Computed properties of Zr2InAlC (P4/mmm)

This crystal was modelled from Sc2InAlC (P4/mmm) by replacing Sc by Zr.

Structure relaxed by r2SCAN in our DFT code. Relaxed separately: PBEsol (our DFT code).

Computing times, on virtual CPUs of a shared AMD EPYC server
Method | k-points | One run
r2SCAN (our DFT code) | 8×8×9 | 30 s on 1 CPU
PBEsol (our DFT code) | 8×8×9 | 22 s on 1 CPU
MS2 (GPAW) | 8×8×9 | not given
rMS-RPBEl (VASP) | 8×8×9 | not given
HSE06 (our DFT code) | 7×7×7 | 45 s on 2 CPUs
One run is the wall time to compute the 5-atom cell from scratch, at fixed geometry with those k-points, plus any analysis of its bands, orbitals and charges, which differs between methods.

A machine-learned potential finds that this structure, once disturbed, distorts and gains at least 11 meV per atom. The formation energy's elemental references include diamond-cubic C. The plasma energy is the unscreened one, from the bands' slopes on the Fermi surface, which was sampled on a fine grid of its own, and not on the k-mesh. It is not the plasmon's energy, which is shifted by transitions between bands. Among metals that have been measured, Drude fits to optical data mostly come within 10% of such values for simple and noble metals. They are up to about 40% lower for transition metals and their compounds, and lower still for strongly correlated ones. The mean over directions is a root mean square. The product ρλ of resistivity and mean free path follows from the Fermi surface alone, which was sampled on a fine grid of its own, and not on the k-mesh. It assumes one mean free path λ for all electrons, and gives neither ρ nor λ by itself. The smaller it is, the less resistivity a thin film's or wire's surfaces add. As a guide to real films it is rough: among metals that have been measured, fits to resistivity against thickness match it for some, and are larger for most, at times tenfold. The mean over directions is a harmonic one.

Formation energy (eV/atom): r2SCAN gives −0.448, PBEsol gives −0.396
Volume per atom (Å³): r2SCAN gives 17.39, PBEsol gives 17.01
Drude plasma energy (mean over directions), in eV: r2SCAN gives 4.75, PBEsol gives 4.67
Resistivity times mean free path, ρλ (mean over directions), in 10⁻¹⁶ Ω m²: r2SCAN gives 11.6, PBEsol gives 11.4

It has no band gap in r2SCAN, and the states at the Fermi level are mainly Zr d. It has none in HSE06 either.

At 0 K, the machine-learned potential PET-OMAD-S finds a vibration that is very soft or unstable.

The crystal is tetragonal (P4/mmm). Its primitive cell in JSON:
{"lattice_angstrom": [[4.6407, 0.0, 0.0], [0.0, 4.6407, 0.0], [0.0, 0.0, 4.0368]], "species": ["C", "Al", "Zr", "Zr", "In"], "fractional": [[0.5, 0.5, 0.5], [0.5, 0.5, 0.0], [0.0, 0.5, 0.5], [0.5, 0.0, 0.5], [0.0, 0.0, 0.0]]}